Relaxed structures: MgCd4S2Se3

A uniaxial stress strained MgCd4S2Se3 along [0001]. Positive strain is tensile. Indices refer to the conventional cell of the ordered crystal (R3m). The atoms and the rest of the lattice relaxed, so that the only stress is the imposed one.

MgCd4S2Se3 (R3m), relaxed in r2SCAN+rVV10 (our DFT code):
{"group": "R3m", "cell": {"a": 4.211, "c": 51.781}, "sites": [["Cd", "3a", 0, 0, 0.0005], ["Cd", "3a", 0, 0, 0.2002], ["Cd", "3a", 0, 0, 0.4036], ["Cd", "3a", 0, 0, 0.5975], ["Mg", "3a", 0, 0, 0.7985], ["S", "3a", 0, 0, 0.249], ["S", "3a", 0, 0, 0.4526], ["Se", "3a", 0, 0, 0.0514], ["Se", "3a", 0, 0, 0.6485], ["Se", "3a", 0, 0, 0.8481]]}

MgCd4S2Se3 (R3m), relaxed in TM (VASP):
{"group": "R3m", "cell": {"a": 4.211, "c": 51.872}, "sites": [["Cd", "3a", 0, 0, 0.0007], ["Cd", "3a", 0, 0, 0.2], ["Cd", "3a", 0, 0, 0.4039], ["Cd", "3a", 0, 0, 0.5974], ["Mg", "3a", 0, 0, 0.7984], ["S", "3a", 0, 0, 0.2489], ["S", "3a", 0, 0, 0.453], ["Se", "3a", 0, 0, 0.0515], ["Se", "3a", 0, 0, 0.6485], ["Se", "3a", 0, 0, 0.8477]]}

MgCd4S2Se3 (R3m), relaxed in HSE06 (our DFT code):
{"group": "R3m", "cell": {"a": 4.239, "c": 52.054}, "sites": [["Cd", "3a", 0, 0, 0.0005], ["Cd", "3a", 0, 0, 0.2], ["Cd", "3a", 0, 0, 0.4035], ["Cd", "3a", 0, 0, 0.5975], ["Mg", "3a", 0, 0, 0.7986], ["S", "3a", 0, 0, 0.249], ["S", "3a", 0, 0, 0.4526], ["Se", "3a", 0, 0, 0.0515], ["Se", "3a", 0, 0, 0.6487], ["Se", "3a", 0, 0, 0.8481]]}

MgCd4S2Se3 (R3m), relaxed in LDA (CP2K):
{"group": "R3m", "cell": {"a": 4.185, "c": 51.212}, "sites": [["Cd", "3a", 0, 0, 0.4024], ["Cd", "3a", 0, 0, 0.5968], ["Cd", "3a", 0, 0, 0.7998], ["Cd", "3a", 0, 0, 0.9996], ["Mg", "3a", 0, 0, 0.2015], ["S", "3a", 0, 0, 0.5477], ["S", "3a", 0, 0, 0.7507], ["Se", "3a", 0, 0, 0.1515], ["Se", "3a", 0, 0, 0.3513], ["Se", "3a", 0, 0, 0.9487]]}

MgCd4S2Se3 (R3m), -1.5% uniaxial strain along [0001], relaxed in r2SCAN (our DFT code):
{"group": "R3m", "cell": {"a": 4.251, "c": 51.232}, "sites": [["Cd", "3a", 0, 0, 0.4028], ["Cd", "3a", 0, 0, 0.5966], ["Cd", "3a", 0, 0, 0.8002], ["Cd", "3a", 0, 0, 0.9998], ["Mg", "3a", 0, 0, 0.2017], ["S", "3a", 0, 0, 0.547], ["S", "3a", 0, 0, 0.7507], ["Se", "3a", 0, 0, 0.1517], ["Se", "3a", 0, 0, 0.3512], ["Se", "3a", 0, 0, 0.9483]]}

MgCd4S2Se3 (R3m), -1.5% uniaxial strain along [0001], relaxed in PBEsol (our DFT code):
{"group": "R3m", "cell": {"a": 4.223, "c": 50.762}, "sites": [["Cd", "3a", 0, 0, 0.4029], ["Cd", "3a", 0, 0, 0.5967], ["Cd", "3a", 0, 0, 0.8001], ["Cd", "3a", 0, 0, 0.9999], ["Mg", "3a", 0, 0, 0.2019], ["S", "3a", 0, 0, 0.5471], ["S", "3a", 0, 0, 0.7506], ["Se", "3a", 0, 0, 0.1515], ["Se", "3a", 0, 0, 0.3512], ["Se", "3a", 0, 0, 0.9483]]}

MgCd4S2Se3 (R3m), -1.5% uniaxial strain along [0001], relaxed in r2SCAN+rVV10 (our DFT code):
{"group": "R3m", "cell": {"a": 4.232, "c": 51.004}, "sites": [["Cd", "3a", 0, 0, 0.4029], ["Cd", "3a", 0, 0, 0.5966], ["Cd", "3a", 0, 0, 0.8001], ["Cd", "3a", 0, 0, 0.9998], ["Mg", "3a", 0, 0, 0.2017], ["S", "3a", 0, 0, 0.547], ["S", "3a", 0, 0, 0.7507], ["Se", "3a", 0, 0, 0.1517], ["Se", "3a", 0, 0, 0.3512], ["Se", "3a", 0, 0, 0.9483]]}

MgCd4S2Se3 (R3m), -1.5% uniaxial strain along [0001], relaxed in HSE06 (our DFT code):
{"group": "R3m", "cell": {"a": 4.257, "c": 51.276}, "sites": [["Cd", "3a", 0, 0, 0.4028], ["Cd", "3a", 0, 0, 0.5966], ["Cd", "3a", 0, 0, 0.8003], ["Cd", "3a", 0, 0, 0.9998], ["Mg", "3a", 0, 0, 0.2017], ["S", "3a", 0, 0, 0.5471], ["S", "3a", 0, 0, 0.7508], ["Se", "3a", 0, 0, 0.1517], ["Se", "3a", 0, 0, 0.3511], ["Se", "3a", 0, 0, 0.9482]]}

MgCd4S2Se3 (R3m), -1.5% uniaxial strain along [0001], relaxed in LDA (CP2K):
{"group": "R3m", "cell": {"a": 4.204, "c": 50.446}, "sites": [["Cd", "3a", 0, 0, 0.4028], ["Cd", "3a", 0, 0, 0.597], ["Cd", "3a", 0, 0, 0.8001], ["Cd", "3a", 0, 0, 0], ["Mg", "3a", 0, 0, 0.2016], ["S", "3a", 0, 0, 0.5473], ["S", "3a", 0, 0, 0.7505], ["Se", "3a", 0, 0, 0.1512], ["Se", "3a", 0, 0, 0.3511], ["Se", "3a", 0, 0, 0.9484]]}

MgCd4S2Se3 (R3m), -3% uniaxial strain along [0001], relaxed in r2SCAN (our DFT code):
{"group": "R3m", "cell": {"a": 4.271, "c": 50.452}, "sites": [["Cd", "3a", 0, 0, 0.1995], ["Cd", "3a", 0, 0, 0.4031], ["Cd", "3a", 0, 0, 0.5968], ["Cd", "3a", 0, 0, 0.9999], ["Mg", "3a", 0, 0, 0.7981], ["S", "3a", 0, 0, 0.2496], ["S", "3a", 0, 0, 0.4533], ["Se", "3a", 0, 0, 0.052], ["Se", "3a", 0, 0, 0.6491], ["Se", "3a", 0, 0, 0.8486]]}

MgCd4S2Se3 (R3m), -3% uniaxial strain along [0001], relaxed in PBEsol (our DFT code):
{"group": "R3m", "cell": {"a": 4.243, "c": 49.989}, "sites": [["Cd", "3a", 0, 0, 0.1996], ["Cd", "3a", 0, 0, 0.4031], ["Cd", "3a", 0, 0, 0.5967], ["Cd", "3a", 0, 0, 0.9998], ["Mg", "3a", 0, 0, 0.7978], ["S", "3a", 0, 0, 0.2497], ["S", "3a", 0, 0, 0.4533], ["Se", "3a", 0, 0, 0.052], ["Se", "3a", 0, 0, 0.6491], ["Se", "3a", 0, 0, 0.8488]]}

MgCd4S2Se3 (R3m), -3% uniaxial strain along [0001], relaxed in r2SCAN+rVV10 (our DFT code):
{"group": "R3m", "cell": {"a": 4.252, "c": 50.228}, "sites": [["Cd", "3a", 0, 0, 0.0002], ["Cd", "3a", 0, 0, 0.4033], ["Cd", "3a", 0, 0, 0.5969], ["Cd", "3a", 0, 0, 0.8005], ["Mg", "3a", 0, 0, 0.202], ["S", "3a", 0, 0, 0.5466], ["S", "3a", 0, 0, 0.7503], ["Se", "3a", 0, 0, 0.1514], ["Se", "3a", 0, 0, 0.3509], ["Se", "3a", 0, 0, 0.948]]}

MgCd4S2Se3 (R3m), -3% uniaxial strain along [0001], relaxed in HSE06 (our DFT code):
{"group": "R3m", "cell": {"a": 4.277, "c": 50.495}, "sites": [["Cd", "3a", 0, 0, 0.1994], ["Cd", "3a", 0, 0, 0.4031], ["Cd", "3a", 0, 0, 0.5969], ["Cd", "3a", 0, 0, 0.9999], ["Mg", "3a", 0, 0, 0.7981], ["S", "3a", 0, 0, 0.2495], ["S", "3a", 0, 0, 0.4533], ["Se", "3a", 0, 0, 0.0521], ["Se", "3a", 0, 0, 0.6492], ["Se", "3a", 0, 0, 0.8486]]}

MgCd4S2Se3 (R3m), -3% uniaxial strain along [0001], relaxed in LDA (CP2K):
{"group": "R3m", "cell": {"a": 4.224, "c": 49.678}, "sites": [["Cd", "3a", 0, 0, 0.1995], ["Cd", "3a", 0, 0, 0.4028], ["Cd", "3a", 0, 0, 0.5969], ["Cd", "3a", 0, 0, 0.9998], ["Mg", "3a", 0, 0, 0.7979], ["S", "3a", 0, 0, 0.2498], ["S", "3a", 0, 0, 0.4531], ["Se", "3a", 0, 0, 0.052], ["Se", "3a", 0, 0, 0.6493], ["Se", "3a", 0, 0, 0.8489]]}

MgCd4S2Se3 (R3m), -4.5% uniaxial strain along [0001], relaxed in r2SCAN (our DFT code):
{"group": "R3m", "cell": {"a": 4.291, "c": 49.671}, "sites": [["Cd", "3a", 0, 0, 0.1992], ["Cd", "3a", 0, 0, 0.4029], ["Cd", "3a", 0, 0, 0.5964], ["Cd", "3a", 0, 0, 0.9995], ["Mg", "3a", 0, 0, 0.7978], ["S", "3a", 0, 0, 0.2499], ["S", "3a", 0, 0, 0.4537], ["Se", "3a", 0, 0, 0.0523], ["Se", "3a", 0, 0, 0.6494], ["Se", "3a", 0, 0, 0.8489]]}

MgCd4S2Se3 (R3m), -4.5% uniaxial strain along [0001], relaxed in PBEsol (our DFT code):
{"group": "R3m", "cell": {"a": 4.263, "c": 49.216}, "sites": [["Cd", "3a", 0, 0, 0.0006], ["Cd", "3a", 0, 0, 0.4037], ["Cd", "3a", 0, 0, 0.5971], ["Cd", "3a", 0, 0, 0.8008], ["Mg", "3a", 0, 0, 0.2025], ["S", "3a", 0, 0, 0.5462], ["S", "3a", 0, 0, 0.7499], ["Se", "3a", 0, 0, 0.151], ["Se", "3a", 0, 0, 0.3506], ["Se", "3a", 0, 0, 0.9476]]}

MgCd4S2Se3 (R3m), -4.5% uniaxial strain along [0001], relaxed in r2SCAN+rVV10 (our DFT code):
{"group": "R3m", "cell": {"a": 4.273, "c": 49.451}, "sites": [["Cd", "3a", 0, 0, 0.0006], ["Cd", "3a", 0, 0, 0.4037], ["Cd", "3a", 0, 0, 0.5971], ["Cd", "3a", 0, 0, 0.8008], ["Mg", "3a", 0, 0, 0.2023], ["S", "3a", 0, 0, 0.5462], ["S", "3a", 0, 0, 0.75], ["Se", "3a", 0, 0, 0.1511], ["Se", "3a", 0, 0, 0.3506], ["Se", "3a", 0, 0, 0.9477]]}

MgCd4S2Se3 (R3m), -4.5% uniaxial strain along [0001], relaxed in TM (VASP):
{"group": "R3m", "cell": {"a": 4.276, "c": 49.534}, "sites": [["Cd", "3a", 0, 0, 0.199], ["Cd", "3a", 0, 0, 0.4032], ["Cd", "3a", 0, 0, 0.5961], ["Cd", "3a", 0, 0, 0.9995], ["Mg", "3a", 0, 0, 0.7975], ["S", "3a", 0, 0, 0.25], ["S", "3a", 0, 0, 0.4542], ["Se", "3a", 0, 0, 0.0525], ["Se", "3a", 0, 0, 0.6493], ["Se", "3a", 0, 0, 0.8487]]}

MgCd4S2Se3 (R3m), -4.5% uniaxial strain along [0001], relaxed in HSE06 (our DFT code):
{"group": "R3m", "cell": {"a": 4.296, "c": 49.714}, "sites": [["Cd", "3a", 0, 0, 0.1991], ["Cd", "3a", 0, 0, 0.4029], ["Cd", "3a", 0, 0, 0.5965], ["Cd", "3a", 0, 0, 0.9996], ["Mg", "3a", 0, 0, 0.7978], ["S", "3a", 0, 0, 0.2498], ["S", "3a", 0, 0, 0.4537], ["Se", "3a", 0, 0, 0.0524], ["Se", "3a", 0, 0, 0.6494], ["Se", "3a", 0, 0, 0.8488]]}

MgCd4S2Se3 (R3m), -4.5% uniaxial strain along [0001], relaxed in LDA (CP2K):
{"group": "R3m", "cell": {"a": 4.244, "c": 48.909}, "sites": [["Cd", "3a", 0, 0, 0.0007], ["Cd", "3a", 0, 0, 0.4036], ["Cd", "3a", 0, 0, 0.5974], ["Cd", "3a", 0, 0, 0.8009], ["Mg", "3a", 0, 0, 0.2022], ["S", "3a", 0, 0, 0.5464], ["S", "3a", 0, 0, 0.7499], ["Se", "3a", 0, 0, 0.1507], ["Se", "3a", 0, 0, 0.3506], ["Se", "3a", 0, 0, 0.9477]]}

MgCd4S2Se3 (R3m), -4.5% uniaxial strain along [0001], other dimensions held, relaxed in r2SCAN (our DFT code):
{"group": "R3m", "cell": {"a": 4.232, "c": 49.671}, "sites": [["Cd", "3a", 0, 0, 0.1993], ["Cd", "3a", 0, 0, 0.4032], ["Cd", "3a", 0, 0, 0.5965], ["Cd", "3a", 0, 0, 0.9998], ["Mg", "3a", 0, 0, 0.7978], ["S", "3a", 0, 0, 0.2497], ["S", "3a", 0, 0, 0.4538], ["Se", "3a", 0, 0, 0.0522], ["Se", "3a", 0, 0, 0.6491], ["Se", "3a", 0, 0, 0.8485]]}

MgCd4S2Se3 (R3m), -4.5% uniaxial strain along [0001], other dimensions held, relaxed in PBEsol (our DFT code):
{"group": "R3m", "cell": {"a": 4.204, "c": 49.216}, "sites": [["Cd", "3a", 0, 0, 0.0003], ["Cd", "3a", 0, 0, 0.4036], ["Cd", "3a", 0, 0, 0.5967], ["Cd", "3a", 0, 0, 0.8006], ["Mg", "3a", 0, 0, 0.2025], ["S", "3a", 0, 0, 0.5462], ["S", "3a", 0, 0, 0.7501], ["Se", "3a", 0, 0, 0.1513], ["Se", "3a", 0, 0, 0.3509], ["Se", "3a", 0, 0, 0.9478]]}

MgCd4S2Se3 (R3m), -4.5% uniaxial strain along [0001], other dimensions held, relaxed in r2SCAN+rVV10 (our DFT code):
{"group": "R3m", "cell": {"a": 4.211, "c": 49.451}, "sites": [["Cd", "3a", 0, 0, 0.1994], ["Cd", "3a", 0, 0, 0.4033], ["Cd", "3a", 0, 0, 0.5964], ["Cd", "3a", 0, 0, 0.9997], ["Mg", "3a", 0, 0, 0.7977], ["S", "3a", 0, 0, 0.2498], ["S", "3a", 0, 0, 0.4539], ["Se", "3a", 0, 0, 0.0522], ["Se", "3a", 0, 0, 0.6491], ["Se", "3a", 0, 0, 0.8485]]}

MgCd4S2Se3 (R3m), -4.5% uniaxial strain along [0001], other dimensions held, relaxed in HSE06 (our DFT code):
{"group": "R3m", "cell": {"a": 4.238, "c": 49.714}, "sites": [["Cd", "3a", 0, 0, 0.0002], ["Cd", "3a", 0, 0, 0.4034], ["Cd", "3a", 0, 0, 0.5968], ["Cd", "3a", 0, 0, 0.8008], ["Mg", "3a", 0, 0, 0.2022], ["S", "3a", 0, 0, 0.5463], ["S", "3a", 0, 0, 0.7503], ["Se", "3a", 0, 0, 0.1515], ["Se", "3a", 0, 0, 0.3508], ["Se", "3a", 0, 0, 0.9477]]}

MgCd4S2Se3 (R3m), -4.5% uniaxial strain along [0001], other dimensions held, relaxed in LDA (CP2K):
{"group": "R3m", "cell": {"a": 4.185, "c": 48.909}, "sites": [["Cd", "3a", 0, 0, 0.1993], ["Cd", "3a", 0, 0, 0.403], ["Cd", "3a", 0, 0, 0.5965], ["Cd", "3a", 0, 0, 0.9996], ["Mg", "3a", 0, 0, 0.7978], ["S", "3a", 0, 0, 0.2499], ["S", "3a", 0, 0, 0.4536], ["Se", "3a", 0, 0, 0.0521], ["Se", "3a", 0, 0, 0.6492], ["Se", "3a", 0, 0, 0.849]]}
